Relaxed structures: Ta5W4Mo

A uniaxial stress strained Ta5W4Mo along [110]. Positive strain is tensile. The atoms and the rest of the lattice relaxed, so that the only stress is the imposed one.

Ta5W4Mo (P4/mmm), relaxed in PBEsol:
{"group": "P4/mmm", "cell": {"a": 3.205, "c": 16.023}, "sites": [["Mo", "1d", 0.5, 0.5, 0.5], ["Ta", "1a", 0, 0, 0], ["Ta", "2g", 0, 0, 0.2003], ["Ta", "2g", 0, 0, 0.4008], ["W", "2h", 0.5, 0.5, 0.1001], ["W", "2h", 0.5, 0.5, 0.3003]]}

Ta5W4Mo (P4/mmm), relaxed in HSE06:
{"group": "P4/mmm", "cell": {"a": 3.219, "c": 16.11}, "sites": [["Mo", "1d", 0.5, 0.5, 0.5], ["Ta", "1a", 0, 0, 0], ["Ta", "2g", 0, 0, 0.2004], ["Ta", "2g", 0, 0, 0.401], ["W", "2h", 0.5, 0.5, 0.1001], ["W", "2h", 0.5, 0.5, 0.3002]]}

Ta5W4Mo (P4/mmm), -3% uniaxial strain along [110], relaxed in r2SCAN:
{"group": "Cmmm", "cell": {"a": 4.422, "b": 4.623, "c": 16.26}, "sites": [["Mo", "2c", 0, 0.5, 0.5], ["Ta", "2a", 0, 0, 0], ["Ta", "4k", 0, 0, 0.2003], ["Ta", "4k", 0, 0, 0.4008], ["W", "4l", 0, 0.5, 0.1001], ["W", "4l", 0, 0.5, 0.3003]]}

Ta5W4Mo (P4/mmm), -3% uniaxial strain along [110], relaxed in PBEsol:
{"group": "Cmmm", "cell": {"a": 4.397, "b": 4.594, "c": 16.158}, "sites": [["Mo", "2c", 0, 0.5, 0.5], ["Ta", "2a", 0, 0, 0], ["Ta", "4k", 0, 0, 0.2004], ["Ta", "4k", 0, 0, 0.4009], ["W", "4l", 0, 0.5, 0.1001], ["W", "4l", 0, 0.5, 0.3003]]}

Ta5W4Mo (P4/mmm), -3% uniaxial strain along [110], relaxed in HSE06:
{"group": "Cmmm", "cell": {"a": 4.416, "b": 4.621, "c": 16.25}, "sites": [["Mo", "2c", 0, 0.5, 0.5], ["Ta", "2a", 0, 0, 0], ["Ta", "4k", 0, 0, 0.2005], ["Ta", "4k", 0, 0, 0.4012], ["W", "4l", 0, 0.5, 0.1002], ["W", "4l", 0, 0.5, 0.3004]]}

Ta5W4Mo (P4/mmm), -1.5% uniaxial strain along [110], relaxed in r2SCAN:
{"group": "Cmmm", "cell": {"a": 4.49, "b": 4.591, "c": 16.19}, "sites": [["Mo", "2c", 0, 0.5, 0.5], ["Ta", "2a", 0, 0, 0], ["Ta", "4k", 0, 0, 0.2003], ["Ta", "4k", 0, 0, 0.4007], ["W", "4l", 0, 0.5, 0.1001], ["W", "4l", 0, 0.5, 0.3002]]}

Ta5W4Mo (P4/mmm), -1.5% uniaxial strain along [110], relaxed in PBEsol:
{"group": "Cmmm", "cell": {"a": 4.465, "b": 4.565, "c": 16.086}, "sites": [["Mo", "2c", 0, 0.5, 0.5], ["Ta", "2a", 0, 0, 0], ["Ta", "4k", 0, 0, 0.2004], ["Ta", "4k", 0, 0, 0.4008], ["W", "4l", 0, 0.5, 0.1001], ["W", "4l", 0, 0.5, 0.3003]]}

Ta5W4Mo (P4/mmm), -1.5% uniaxial strain along [110], relaxed in HSE06:
{"group": "Cmmm", "cell": {"a": 4.484, "b": 4.59, "c": 16.181}, "sites": [["Mo", "2c", 0, 0.5, 0.5], ["Ta", "2a", 0, 0, 0], ["Ta", "4k", 0, 0, 0.2004], ["Ta", "4k", 0, 0, 0.4011], ["W", "4l", 0, 0.5, 0.1001], ["W", "4l", 0, 0.5, 0.3003]]}

Ta5W4Mo (P4/mmm), +1.5% uniaxial strain along [110], relaxed in r2SCAN:
{"group": "Cmmm", "cell": {"a": 4.523, "b": 4.627, "c": 16.069}, "sites": [["Mo", "2c", 0, 0.5, 0.5], ["Ta", "2a", 0, 0, 0], ["Ta", "4k", 0, 0, 0.2002], ["Ta", "4k", 0, 0, 0.4006], ["W", "4l", 0, 0.5, 0.1], ["W", "4l", 0, 0.5, 0.3001]]}

Ta5W4Mo (P4/mmm), +1.5% uniaxial strain along [110], relaxed in PBEsol:
{"group": "Cmmm", "cell": {"a": 4.502, "b": 4.601, "c": 15.966}, "sites": [["Mo", "2c", 0, 0.5, 0.5], ["Ta", "2a", 0, 0, 0], ["Ta", "4k", 0, 0, 0.2003], ["Ta", "4k", 0, 0, 0.4008], ["W", "4l", 0, 0.5, 0.1001], ["W", "4l", 0, 0.5, 0.3002]]}

Ta5W4Mo (P4/mmm), +1.5% uniaxial strain along [110], relaxed in HSE06:
{"group": "Cmmm", "cell": {"a": 4.513, "b": 4.62, "c": 16.071}, "sites": [["Mo", "2c", 0, 0.5, 0.5], ["Ta", "2a", 0, 0, 0], ["Ta", "4k", 0, 0, 0.2004], ["Ta", "4k", 0, 0, 0.401], ["W", "4l", 0, 0.5, 0.1001], ["W", "4l", 0, 0.5, 0.3002]]}

Ta5W4Mo (P4/mmm), +3% uniaxial strain along [110], relaxed in r2SCAN:
{"group": "Cmmm", "cell": {"a": 4.497, "b": 4.695, "c": 16.01}, "sites": [["Mo", "2c", 0, 0.5, 0.5], ["Ta", "2a", 0, 0, 0], ["Ta", "4k", 0, 0, 0.2003], ["Ta", "4k", 0, 0, 0.4007], ["W", "4l", 0, 0.5, 0.1001], ["W", "4l", 0, 0.5, 0.3001]]}

Ta5W4Mo (P4/mmm), +3% uniaxial strain along [110], relaxed in PBEsol:
{"group": "Cmmm", "cell": {"a": 4.476, "b": 4.669, "c": 15.915}, "sites": [["Mo", "2c", 0, 0.5, 0.5], ["Ta", "2a", 0, 0, 0], ["Ta", "4k", 0, 0, 0.2003], ["Ta", "4k", 0, 0, 0.4007], ["W", "4l", 0, 0.5, 0.1001], ["W", "4l", 0, 0.5, 0.3002]]}

Ta5W4Mo (P4/mmm), +3% uniaxial strain along [110], relaxed in HSE06:
{"group": "Cmmm", "cell": {"a": 4.487, "b": 4.689, "c": 15.995}, "sites": [["Mo", "2c", 0, 0.5, 0.5], ["Ta", "2a", 0, 0, 0], ["Ta", "4k", 0, 0, 0.2005], ["Ta", "4k", 0, 0, 0.401], ["W", "4l", 0, 0.5, 0.1002], ["W", "4l", 0, 0.5, 0.3003]]}

Ta5W4Mo (P4/mmm), +3% uniaxial strain along [110], other dimensions held, relaxed in r2SCAN:
{"group": "Cmmm", "cell": {"a": 4.558, "b": 4.695, "c": 16.119}, "sites": [["Mo", "2c", 0, 0.5, 0.5], ["Ta", "2a", 0, 0, 0], ["Ta", "4k", 0, 0, 0.2002], ["Ta", "4k", 0, 0, 0.4005], ["W", "4l", 0, 0.5, 0.1], ["W", "4l", 0, 0.5, 0.3]]}

Ta5W4Mo (P4/mmm), +3% uniaxial strain along [110], other dimensions held, relaxed in PBEsol:
{"group": "Cmmm", "cell": {"a": 4.533, "b": 4.669, "c": 16.023}, "sites": [["Mo", "2c", 0, 0.5, 0.5], ["Ta", "2a", 0, 0, 0], ["Ta", "4k", 0, 0, 0.2003], ["Ta", "4k", 0, 0, 0.4007], ["W", "4l", 0, 0.5, 0.1], ["W", "4l", 0, 0.5, 0.3001]]}

Ta5W4Mo (P4/mmm), +3% uniaxial strain along [110], other dimensions held, relaxed in HSE06:
{"group": "Cmmm", "cell": {"a": 4.552, "b": 4.689, "c": 16.11}, "sites": [["Mo", "2c", 0, 0.5, 0.5], ["Ta", "2a", 0, 0, 0], ["Ta", "4k", 0, 0, 0.2004], ["Ta", "4k", 0, 0, 0.4009], ["W", "4l", 0, 0.5, 0.1001], ["W", "4l", 0, 0.5, 0.3001]]}
